Relaxed structures: RePBr

In RePBr, every P atom was replaced by N, As or Sb. Each began in the structure of RePBr, and the atoms and the lattice relaxed within its symmetry.

ReNBr (P-6m2), unstable to distortion according to a learned potential, relaxed in rVV10:
{"group": "P-6m2", "cell": {"a": 2.987, "c": 11.534}, "sites": [["Br", "2h", "1/3", "2/3", 0.3216], ["N", "2g", 0, 0, 0.1039], ["Re", "1b", 0, 0, 0.5], ["Re", "1c", "1/3", "2/3", 0]]}

ReAsBr (P-6m2), held on the lattice of RePBr, spin-polarized, relaxed in rVV10:
{"group": "P-6m2", "cell": {"a": 3.248, "c": 12.585}, "sites": [["As", "2g", 0, 0, 0.1363], ["Br", "2h", "1/3", "2/3", 0.3482], ["Re", "1b", 0, 0, 0.5], ["Re", "1c", "1/3", "2/3", 0]]}
